Relaxed structures: Pb3HgSnS5

In Pb3HgSnS5 at 2 GPa, every Hg atom was replaced by Mg or Zn. Each began in the structure of Pb3HgSnS5, and the atoms and the lattice relaxed at 2 GPa within its symmetry.

Pb3MgSnS5 (I4mm), at 2 GPa, relaxed in PBEsol (VASP):
{"group": "I4mm", "cell": {"a": 4.051, "c": 28.375}, "sites": [["Mg", "2a", 0, 0, 0.4008], ["Pb", "2a", 0, 0, 0.2005], ["Pb", "2a", 0, 0, 0.5972], ["Pb", "2a", 0, 0, 0.8035], ["S", "2a", 0, 0, 0.1016], ["S", "2a", 0, 0, 0.3128], ["S", "2a", 0, 0, 0.4893], ["S", "2a", 0, 0, 0.6981], ["S", "2a", 0, 0, 0.9019], ["Sn", "2a", 0, 0, 0.9943]]}

Pb3ZnSnS5 (I4mm), at 2 GPa, relaxed in PBEsol (VASP):
{"group": "I4mm", "cell": {"a": 4.057, "c": 28.077}, "sites": [["Pb", "2a", 0, 0, 0.2015], ["Pb", "2a", 0, 0, 0.5962], ["Pb", "2a", 0, 0, 0.8055], ["S", "2a", 0, 0, 0.1035], ["S", "2a", 0, 0, 0.3184], ["S", "2a", 0, 0, 0.484], ["S", "2a", 0, 0, 0.6963], ["S", "2a", 0, 0, 0.9016], ["Sn", "2a", 0, 0, 0.992], ["Zn", "2a", 0, 0, 0.401]]}
